Crystal record: SrFe2Sb2 (P-3m1)

SrFe2Sb2 was derived from SrMn2Sb2 (P-3m1) by replacing Mn by Fe.

We optimised the atoms and lattice with plane-wave PBEsol in our DFT code, keeping the symmetry. For comparison we relaxed it with the hybrid HSE06 (our DFT code), the machine-learned potential PET-OMat-S and r2SCAN (VASP).

Computing times, on virtual CPUs of a shared AMD EPYC server
Method | k-points | One run
PBEsol (our DFT code) | 10×10×5 | 53 s on 1 CPU
r2SCAN (VASP) | 10×10×5 | not given
MS-B86bl (VASP) | 10×10×5 | not given
HSE06 (our DFT code) | 8×8×4 | 68 s on 8 CPUs
HSE12s (our DFT code) | 8×8×4 | 67 s on 8 CPUs
PET-OMat-S | n/a | under 1 s on 1 CPU
PBEsol+DMFT (w2dynamics) | 12×12×6 | not given
One run is the wall time to compute the 5-atom cell from scratch, at fixed geometry with those k-points, plus any analysis of its bands, orbitals and charges, which differs between methods. DMFT's k-points and times are for primitive cells, which can have fewer atoms, and one run covers its bands and all the iterations of its loop.

HSE06 tends to make a metal's bands too wide and its moments too large, so a GGA is often nearer to measurement. The density of states is a broadened average over interpolated bands, and can be 20% or more from the value at the Fermi level itself. Bulk SrFe2Sb2 was computed with parallel spins. At its relaxed geometry under PBEsol, the lower of two antiparallel starts ends within 15 meV per magnetic atom, so the true order is left open. A review of the runs doubts the density of states and band gap from HSE12s (our DFT code), as the run may have ended in a false, metastable or unconverged electronic or spin state.

The crystal is trigonal (P-3m1). Its primitive cell in extended XYZ format, in Å:
5
Lattice="-2.0121 3.4851 0 -2.0121 -3.4851 0 0 0 8.228" pbc="T T T"
Fe -2.012 -1.162 3.444
Fe -2.012 1.162 4.784
Sr 0 0 0
Sb -2.012 -1.162 5.955
Sb -2.012 1.162 2.273

Property | PBEsol | HSE06 | PET-OMat-S | r2SCAN
Formation energy (eV/atom) | −0.118 | n/a | −0.097 | n/a
Spin moment per atom (μB) | 0.96 | 1.44 | n/a | 1.23
Volume per atom (Å³) | 23.08 | n/a | 24.13 | n/a
Bulk modulus (GPa) | 60 | n/a | 47 | n/a
Density of states at E_F (states/eV per atom) | 0.61 | 0.34 | n/a | 0.62
Shear modulus (GPa) | 18 | n/a | 9 | n/a

It has no band gap in PBEsol, and the states at the Fermi level are mainly Fe d and Sb p. It has none in HSE06 or HSE12s either. Dynamical mean-field theory (PBEsol+DMFT in w2dynamics; U = 6.6 eV and J = 0.82 eV on Fe d; a static U of 2 eV on Sb p) describes the paramagnet at 600 K. Such results depend on U and J, and some true Mott insulators stay metals. The paramagnet is a bad metal, in which d electrons of Fe scatter too strongly to form quasiparticles, so it has no mass enhancement. It has unscreened d moments of up to 2.2 μB.

At 0 K, PBEsol finds no imaginary vibration at the zone centre, though HSE06 finds it unstable against strain.